Trigonal Ag6BiPO8 from first principles

This crystal was built from Ag3AsO4 (R3c) by replacing 50% of the As by Bi in an ordered pattern, then replacing As by P.

How was it computed?
We optimised the atoms and lattice with plane-wave r2SCAN in VASP, keeping the symmetry. We then ran revTPSS (VASP) on the result. For comparison we relaxed it with PBEsol (VASP).

Computing times, on virtual CPUs of a shared Intel Xeon server
Method | k-points | One run
r2SCAN (VASP) | 5×5×5 | not given
r2SCAN (GPAW) | 5×5×5 | 7 min on 8 CPUs
PBEsol (VASP) | 5×5×5 | not given
revTPSS (VASP) | 5×5×5 | not given
HSE06 (VASP) | 6×6×6 | not given
One run is the wall time to compute the 16-atom cell from scratch, at fixed geometry with those k-points, plus any analysis of its bands, orbitals and charges, which differs between methods. HSE06 (VASP) takes its exact exchange from every second k-point along each axis.

The formation energy's elemental references include orthorhombic P. The density of states is a broadened average over interpolated bands, and can be 20% or more from the value at the Fermi level itself.

Where are the atoms?
The crystal is trigonal, R3 (No. 146, hexagonal axes), with a = 8.778 Å, c = 10.595 Å. Its sites are O 3a (0, 0, 0.4344), 3a (0, 0, 0.8980), 9b (0.2541, 0.1366, 0.1783), 9b (0.5585, 0.1407, 0.0359); Bi 3a (0, 0, 0.2395); P 3a (0, 0, 0.7500); Ag 9b (0.4256, 0.0664, 0.3109), 9b (0.3187, 0.4138, 0.1578).

What does the calculation predict?
Property | r2SCAN | PBEsol | revTPSS
Formation energy (eV/atom) | −0.805 | −0.701 | n/a
Volume per atom (Å³) | 14.73 | 13.91 | n/a
Density of states within 0.4 eV of E_F (states/eV per atom) | 0.41 | 0.51 | 0.46

It has no band gap in r2SCAN, and the states at the Fermi level are mainly Ag d and O p. TM in the program VASP has no result, as its relaxation didn't settle in 14 steps. The machine-learned potential SevenNet-l3i5 has no result, as it relaxes the parent to another structure.